Relaxed structures: ScInAl2N4

Hydrostatic pressure was applied to ScInAl2N4. The atoms and the lattice relaxed at each pressure.

ScInAl2N4 (Cmmm), unstable to distortion according to a learned potential, relaxed in HSE06 (VASP):
{"group": "Cmmm", "cell": {"a": 6.14, "b": 8.69, "c": 3.092}, "sites": [["Al", "4e", 0.25, 0.25, 0], ["In", "2c", 0, 0.5, 0.5], ["N", "4g", 0.2435, 0, 0], ["N", "4j", 0, 0.2478, 0.5], ["Sc", "2d", 0, 0, 0.5]]}

ScInAl2N4 (Cmmm), unstable to distortion according to a learned potential, relaxed in r2SCAN (VASP):
{"group": "Cmmm", "cell": {"a": 6.158, "b": 8.715, "c": 3.101}, "sites": [["Al", "4e", 0.25, 0.25, 0], ["In", "2c", 0, 0.5, 0.5], ["N", "4g", 0.2435, 0, 0], ["N", "4j", 0, 0.2478, 0.5], ["Sc", "2d", 0, 0, 0.5]]}

ScInAl2N4 (Cmmm), at 1.5 GPa, relaxed in HSE06 (VASP):
{"group": "Cmmm", "cell": {"a": 6.127, "b": 8.672, "c": 3.085}, "sites": [["Al", "4e", 0.25, 0.25, 0], ["In", "2c", 0, 0.5, 0.5], ["N", "4g", 0.2435, 0, 0], ["N", "4j", 0, 0.2478, 0.5], ["Sc", "2d", 0, 0, 0.5]]}

ScInAl2N4 (Cmmm), at 1.5 GPa, relaxed in PBEsol (VASP):
{"group": "Cmmm", "cell": {"a": 6.127, "b": 8.679, "c": 3.089}, "sites": [["Al", "4e", 0.25, 0.25, 0], ["In", "2c", 0, 0.5, 0.5], ["N", "4g", 0.2424, 0, 0], ["N", "4j", 0, 0.2475, 0.5], ["Sc", "2d", 0, 0, 0.5]]}

ScInAl2N4 (Cmmm), at 1.5 GPa, relaxed in r2SCAN (VASP):
{"group": "Cmmm", "cell": {"a": 6.144, "b": 8.697, "c": 3.094}, "sites": [["Al", "4e", 0.25, 0.25, 0], ["In", "2c", 0, 0.5, 0.5], ["N", "4g", 0.2435, 0, 0], ["N", "4j", 0, 0.2478, 0.5], ["Sc", "2d", 0, 0, 0.5]]}

ScInAl2N4 (Cmmm), at 3 GPa, relaxed in HSE06 (VASP):
{"group": "Cmmm", "cell": {"a": 6.114, "b": 8.654, "c": 3.079}, "sites": [["Al", "4e", 0.25, 0.25, 0], ["In", "2c", 0, 0.5, 0.5], ["N", "4g", 0.2435, 0, 0], ["N", "4j", 0, 0.2478, 0.5], ["Sc", "2d", 0, 0, 0.5]]}

ScInAl2N4 (Cmmm), at 3 GPa, relaxed in PBEsol (VASP):
{"group": "Cmmm", "cell": {"a": 6.113, "b": 8.661, "c": 3.083}, "sites": [["Al", "4e", 0.25, 0.25, 0], ["In", "2c", 0, 0.5, 0.5], ["N", "4g", 0.2424, 0, 0], ["N", "4j", 0, 0.2475, 0.5], ["Sc", "2d", 0, 0, 0.5]]}

ScInAl2N4 (Cmmm), at 3 GPa, relaxed in r2SCAN (VASP):
{"group": "Cmmm", "cell": {"a": 6.131, "b": 8.679, "c": 3.088}, "sites": [["Al", "4e", 0.25, 0.25, 0], ["In", "2c", 0, 0.5, 0.5], ["N", "4g", 0.2435, 0, 0], ["N", "4j", 0, 0.2478, 0.5], ["Sc", "2d", 0, 0, 0.5]]}

ScInAl2N4 (Cmmm), at 6 GPa, relaxed in HSE06 (VASP):
{"group": "Cmmm", "cell": {"a": 6.088, "b": 8.62, "c": 3.067}, "sites": [["Al", "4e", 0.25, 0.25, 0], ["In", "2c", 0, 0.5, 0.5], ["N", "4g", 0.2434, 0, 0], ["N", "4j", 0, 0.2477, 0.5], ["Sc", "2d", 0, 0, 0.5]]}

ScInAl2N4 (Cmmm), at 6 GPa, relaxed in PBEsol (VASP):
{"group": "Cmmm", "cell": {"a": 6.086, "b": 8.625, "c": 3.07}, "sites": [["Al", "4e", 0.25, 0.25, 0], ["In", "2c", 0, 0.5, 0.5], ["N", "4g", 0.2424, 0, 0], ["N", "4j", 0, 0.2474, 0.5], ["Sc", "2d", 0, 0, 0.5]]}

ScInAl2N4 (Cmmm), at 6 GPa, relaxed in r2SCAN (VASP):
{"group": "Cmmm", "cell": {"a": 6.105, "b": 8.644, "c": 3.075}, "sites": [["Al", "4e", 0.25, 0.25, 0], ["In", "2c", 0, 0.5, 0.5], ["N", "4g", 0.2434, 0, 0], ["N", "4j", 0, 0.2477, 0.5], ["Sc", "2d", 0, 0, 0.5]]}
